Relaxed structures: BaO2

A uniaxial stress strained BaO2 along [001]. Positive strain is tensile. The atoms and the rest of the lattice relaxed, so that the only stress is the imposed one.

BaO2 (I4/mmm), relaxed in r2SCAN+D3(BJ)-ATM (our DFT code):
{"group": "I4/mmm", "cell": {"a": 3.8, "c": 6.837}, "sites": [["Ba", "2a", 0, 0, 0], ["O", "4e", 0, 0, 0.3916]]}

BaO2 (I4/mmm), -0.75% uniaxial strain along [001], relaxed in r2SCAN (our DFT code) (doubtful: two programs disagree under PBEsol):
{"group": "I4/mmm", "cell": {"a": 3.815, "c": 6.807}, "sites": [["Ba", "2a", 0, 0, 0], ["O", "4e", 0, 0, 0.3914]]}

BaO2 (I4/mmm), -0.75% uniaxial strain along [001], relaxed in PBEsol (our DFT code) (doubtful: two programs disagree under PBEsol):
{"group": "I4/mmm", "cell": {"a": 3.779, "c": 6.704}, "sites": [["Ba", "2a", 0, 0, 0], ["O", "4e", 0, 0, 0.3906]]}

BaO2 (I4/mmm), -0.75% uniaxial strain along [001], relaxed in r2SCAN+D3(BJ)-ATM (our DFT code):
{"group": "I4/mmm", "cell": {"a": 3.805, "c": 6.786}, "sites": [["Ba", "2a", 0, 0, 0], ["O", "4e", 0, 0, 0.391]]}

BaO2 (I4/mmm), +0.75% uniaxial strain along [001], relaxed in r2SCAN (our DFT code) (doubtful: two programs disagree under PBEsol):
{"group": "I4/mmm", "cell": {"a": 3.805, "c": 6.909}, "sites": [["Ba", "2a", 0, 0, 0], ["O", "4e", 0, 0, 0.3927]]}

BaO2 (I4/mmm), +0.75% uniaxial strain along [001], relaxed in PBEsol (our DFT code) (doubtful: two programs disagree under PBEsol):
{"group": "I4/mmm", "cell": {"a": 3.769, "c": 6.805}, "sites": [["Ba", "2a", 0, 0, 0], ["O", "4e", 0, 0, 0.3919]]}

BaO2 (I4/mmm), +0.75% uniaxial strain along [001], relaxed in r2SCAN+D3(BJ)-ATM (our DFT code):
{"group": "I4/mmm", "cell": {"a": 3.795, "c": 6.888}, "sites": [["Ba", "2a", 0, 0, 0], ["O", "4e", 0, 0, 0.3923]]}

BaO2 (I4/mmm), +1.5% uniaxial strain along [001], relaxed in r2SCAN (our DFT code) (doubtful: two programs disagree under PBEsol):
{"group": "I4/mmm", "cell": {"a": 3.801, "c": 6.961}, "sites": [["Ba", "2a", 0, 0, 0], ["O", "4e", 0, 0, 0.3934]]}

BaO2 (I4/mmm), +1.5% uniaxial strain along [001], relaxed in PBEsol (our DFT code) (doubtful: two programs disagree under PBEsol):
{"group": "I4/mmm", "cell": {"a": 3.764, "c": 6.856}, "sites": [["Ba", "2a", 0, 0, 0], ["O", "4e", 0, 0, 0.3926]]}

BaO2 (I4/mmm), +1.5% uniaxial strain along [001], relaxed in LDA (Quantum ESPRESSO):
{"group": "I4/mmm", "cell": {"a": 3.743, "c": 6.796}, "sites": [["Ba", "2a", 0, 0, 0], ["O", "4e", 0, 0, 0.3919]]}

BaO2 (I4/mmm), +1.5% uniaxial strain along [001], relaxed in r2SCAN+D3(BJ)-ATM (our DFT code):
{"group": "I4/mmm", "cell": {"a": 3.791, "c": 6.939}, "sites": [["Ba", "2a", 0, 0, 0], ["O", "4e", 0, 0, 0.3929]]}

BaO2 (I4/mmm), +1.5% uniaxial strain along [001], other dimensions held, relaxed in r2SCAN (our DFT code) (doubtful: two programs disagree under PBEsol):
{"group": "I4/mmm", "cell": {"a": 3.81, "c": 6.961}, "sites": [["Ba", "2a", 0, 0, 0], ["O", "4e", 0, 0, 0.3934]]}

BaO2 (I4/mmm), +1.5% uniaxial strain along [001], other dimensions held, relaxed in PBEsol (our DFT code) (doubtful: two programs disagree under PBEsol):
{"group": "I4/mmm", "cell": {"a": 3.774, "c": 6.856}, "sites": [["Ba", "2a", 0, 0, 0], ["O", "4e", 0, 0, 0.3926]]}

BaO2 (I4/mmm), +1.5% uniaxial strain along [001], other dimensions held, relaxed in r2SCAN+D3(BJ)-ATM (our DFT code):
{"group": "I4/mmm", "cell": {"a": 3.8, "c": 6.939}, "sites": [["Ba", "2a", 0, 0, 0], ["O", "4e", 0, 0, 0.3929]]}
